Y2CrNiO6 (P21/c)

The starting structure is that of Y2CrMnO6 (P21/c), with Mn replaced by Ni.

Method
VASP relaxed the atoms and the lattice in PBE+U, with PBE PAW potentials (O, Cr_pv, Ni_pv, Y_sv), a 520 eV cutoff, Gaussian smearing of 0.05 eV, U = 3.7 eV on Cr d, U = 6.2 eV on Ni d and 3×4×4 k-points along the computed cell's own vectors. r2SCAN was run once at that geometry, with no U, from the same starting spins. Its potential for Cr has the 3p shell in the core. The spins are collinear and spin–orbit coupling is left out, so no moment has an orbital part. An atom's moment is the part within a sphere round it, so the atoms' moments needn't add up to the cell's. In a test, such moments on V to Ni lay typically 0.2 to 0.4 μB from measured ordered moments. In a test, a search of spin orders like the one below ended with antiparallel spins for three in four known antiferromagnets, and with parallel ones for seven in eight ferromagnets.

Computing times, on virtual CPUs of a shared server
Method | k-points | Work | Runs | Total CPU time
PBE+U (VASP) | 3×4×4 | 1 cell of 20 atoms, relaxed | 14 | 11 h
r2SCAN (VASP) | 3×4×4 | 1 cell of 20 atoms, fixed geometry | 1 | 46 min
A total includes any relaxation, mostly from another method's geometry, and further runs for band edges, spin states, other properties or references, whose cells and meshes can differ.

In a metal, r2SCAN tends to overstate moments. The PBE+U formation energy is against the pure elements, each relaxed by the same method but with no U on Cr or Ni. It includes the fitted corrections of Wang et al. (2021) that the Materials Project uses: −0.687 eV for each O, −1.999 eV for each Cr and −2.541 eV for each Ni. In a test on known compounds, such values lay typically 0.05 eV per atom from measured enthalpies, and over 0.18 in one case of ten. It doesn't show whether the crystal is stable against other compounds.

Results
Net spin moment of the 20-atom cell: PBE+U gives 8.00 μB, r2SCAN gives 8.00 μB
Formation energy: PBE+U gives −2.870 eV/atom
Volume: PBE+U gives 11.23 Å³ per atom

In PBE+U the state given has parallel spins, and no gap or one of under 0.1 eV. Its spins started with sizes of 4 μB on Cr and 3 μB on Ni. The crystal was first relaxed from a start with parallel spins, and two other patterns of signs were then tried at that geometry. The first state is the one given. The nearest other had antiparallel spins that don't cancel, with a net moment of 1.37 μB for this cell, and lay 44 meV per atom of Cr or Ni above it. An order that wasn't tried may lie lower. The relaxation kept the symmetry of the atoms and their starting spins. Any distortions of under 0.02 Å were then averaged out.

Structure
The crystal is monoclinic, P21/c (No. 14), with a = 7.644 Å, b = 5.267 Å, c = 5.577 Å, β = 90.6°. These and the sites are of the conventional cell, and the computed one has 20 atoms.

Element | Site | Position | Spin moment in PBE+U (μB) | Spin moment in r2SCAN (μB)
O | 4e | 0.0671, 0.1960, 0.2961 | −0.03 | 0.00
O | 4e | 0.4494, 0.1910, 0.3052 | −0.05 | 0.01
O | 4e | 0.7618, 0.1137, 0.0366 | −0.06 | 0.01
Cr | 2a | 0, 0, 0 | 2.60 | 2.54
Ni | 2b | 1/2, 0, 0 | 1.62 | 1.31
Y | 4e | 0.2625, 0.4764, 0.0716 | 0.01 | 0.01